Relaxed structures: LiGa

One point defect at a time was put into LiGa: Li vacancy; Ga-on-Li antisite; Ga vacancy. The perfect cell has 32 atoms. Its lattice was held, and the atoms relaxed.

LiGa (Fd-3m), relaxed in r2SCAN (VASP):
{"group": "Fd-3m", "origin": 2, "cell": {"a": 6.167}, "sites": [["Ga", "8a", 0.125, 0.125, 0.125], ["Li", "8b", 0.125, 0.125, 0.625]]}

LiGa (Fd-3m), relaxed in PBEsol (GPAW):
{"group": "Fd-3m", "origin": 2, "cell": {"a": 6.207}, "sites": [["Ga", "8a", 0.125, 0.125, 0.125], ["Li", "8b", 0.125, 0.125, 0.625]]}

LiGa (Fd-3m), relaxed in MS2 (GPAW):
{"group": "Fd-3m", "origin": 2, "cell": {"a": 6.194}, "sites": [["Ga", "8a", 0.125, 0.125, 0.125], ["Li", "8b", 0.125, 0.125, 0.625]]}

A neutral Li vacancy in LiGa (Fd-3m), 32-atom cell, relaxed in r2SCAN (VASP) (doubtful):
{"group": "F-43m", "cell": {"a": 12.335}, "sites": [["Ga", "4a", 0, 0, 0], ["Ga", "4b", 0, 0, 0.5], ["Ga", "16e", 0.1253, 0.1253, 0.3747], ["Ga", "16e", 0.1258, 0.1258, 0.8742], ["Ga", "24g", 0.0032, 0.25, 0.25], ["Li", "4c", 0.25, 0.25, 0.25], ["Li", "16e", 0.1234, 0.1234, 0.1234], ["Li", "16e", 0.1414, 0.1414, 0.6414], ["Li", "24f", 0, 0, 0.2548]]}

A neutral Li vacancy in LiGa (Fd-3m), 32-atom cell, relaxed in PBEsol (GPAW):
{"group": "F-43m", "cell": {"a": 12.414}, "sites": [["Ga", "4a", 0, 0, 0], ["Ga", "4b", 0, 0, 0.5], ["Ga", "16e", 0.1252, 0.1252, 0.3748], ["Ga", "16e", 0.126, 0.126, 0.874], ["Ga", "24g", 0.0034, 0.25, 0.25], ["Li", "4c", 0.25, 0.25, 0.25], ["Li", "16e", 0.1232, 0.1232, 0.1232], ["Li", "16e", 0.1414, 0.1414, 0.6414], ["Li", "24f", 0, 0, 0.2547]]}

A neutral Li vacancy in LiGa (Fd-3m), 32-atom cell, relaxed in MS2 (GPAW):
{"group": "F-43m", "cell": {"a": 12.388}, "sites": [["Ga", "4a", 0, 0, 0], ["Ga", "4b", 0, 0, 0.5], ["Ga", "16e", 0.1252, 0.1252, 0.3748], ["Ga", "16e", 0.1261, 0.1261, 0.8739], ["Ga", "24g", 0.0034, 0.25, 0.25], ["Li", "4c", 0.25, 0.25, 0.25], ["Li", "16e", 0.1233, 0.1233, 0.1233], ["Li", "16e", 0.141, 0.141, 0.641], ["Li", "24f", 0, 0, 0.2544]]}

A neutral Ga-on-Li antisite in LiGa (Fd-3m), 32-atom cell, relaxed in r2SCAN (VASP):
{"group": "F-43m", "cell": {"a": 12.335}, "sites": [["Ga", "4a", 0, 0, 0], ["Ga", "4b", 0, 0, 0.5], ["Ga", "4d", 0.25, 0.25, 0.75], ["Ga", "16e", 0.1249, 0.1249, 0.8751], ["Ga", "16e", 0.1258, 0.1258, 0.3742], ["Ga", "24g", 0.0029, 0.25, 0.25], ["Li", "4c", 0.25, 0.25, 0.25], ["Li", "16e", 0.1242, 0.1242, 0.1242], ["Li", "16e", 0.1261, 0.1261, 0.6261], ["Li", "24f", 0, 0, 0.2499]]}

A neutral Ga-on-Li antisite in LiGa (Fd-3m), 32-atom cell, relaxed in PBEsol (GPAW):
{"group": "F-43m", "cell": {"a": 12.414}, "sites": [["Ga", "4a", 0, 0, 0], ["Ga", "4b", 0, 0, 0.5], ["Ga", "4d", 0.25, 0.25, 0.75], ["Ga", "16e", 0.1249, 0.1249, 0.8751], ["Ga", "16e", 0.1259, 0.1259, 0.3741], ["Ga", "24g", 0.0021, 0.25, 0.25], ["Li", "4c", 0.25, 0.25, 0.25], ["Li", "16e", 0.1248, 0.1248, 0.1248], ["Li", "16e", 0.1254, 0.1254, 0.6254], ["Li", "24f", 0, 0, 0.2496]]}

A neutral Ga-on-Li antisite in LiGa (Fd-3m), 32-atom cell, relaxed in MS2 (GPAW):
{"group": "F-43m", "cell": {"a": 12.388}, "sites": [["Ga", "4a", 0, 0, 0], ["Ga", "4b", 0, 0, 0.5], ["Ga", "4d", 0.25, 0.25, 0.75], ["Ga", "16e", 0.1247, 0.1247, 0.8753], ["Ga", "16e", 0.1257, 0.1257, 0.3743], ["Ga", "24g", 0.002, 0.25, 0.25], ["Li", "4c", 0.25, 0.25, 0.25], ["Li", "16e", 0.1246, 0.1246, 0.1246], ["Li", "16e", 0.1255, 0.1255, 0.6255], ["Li", "24f", 0, 0, 0.2499]]}

A neutral Ga vacancy in LiGa (Fd-3m), 32-atom cell, relaxed in r2SCAN (VASP):
{"group": "F-43m", "cell": {"a": 12.335}, "sites": [["Ga", "4b", 0, 0, 0.5], ["Ga", "16e", 0.1245, 0.1245, 0.8755], ["Ga", "16e", 0.1259, 0.1259, 0.3741], ["Ga", "24g", 0.0007, 0.25, 0.25], ["Li", "4c", 0.25, 0.25, 0.25], ["Li", "4d", 0.25, 0.25, 0.75], ["Li", "16e", 0.0968, 0.0968, 0.0968], ["Li", "16e", 0.1288, 0.1288, 0.6288], ["Li", "24f", 0, 0, 0.2585]]}

A neutral Ga vacancy in LiGa (Fd-3m), 32-atom cell, relaxed in PBEsol (GPAW):
{"group": "F-43m", "cell": {"a": 12.414}, "sites": [["Ga", "4b", 0, 0, 0.5], ["Ga", "16e", 0.1228, 0.1228, 0.8772], ["Ga", "16e", 0.1263, 0.1263, 0.3737], ["Ga", "24g", 0.0003, 0.25, 0.25], ["Li", "4c", 0.25, 0.25, 0.25], ["Li", "4d", 0.25, 0.25, 0.75], ["Li", "16e", 0.1001, 0.1001, 0.1001], ["Li", "16e", 0.1287, 0.1287, 0.6287], ["Li", "24f", 0, 0, 0.2581]]}

A neutral Ga vacancy in LiGa (Fd-3m), 32-atom cell, relaxed in MS2 (GPAW):
{"group": "F-43m", "cell": {"a": 12.388}, "sites": [["Ga", "4b", 0, 0, 0.5], ["Ga", "16e", 0.123, 0.123, 0.877], ["Ga", "16e", 0.1262, 0.1262, 0.3738], ["Ga", "24g", 0.0004, 0.25, 0.25], ["Li", "4c", 0.25, 0.25, 0.25], ["Li", "4d", 0.25, 0.25, 0.75], ["Li", "16e", 0.1011, 0.1011, 0.1011], ["Li", "16e", 0.1286, 0.1286, 0.6286], ["Li", "24f", 0, 0, 0.2577]]}
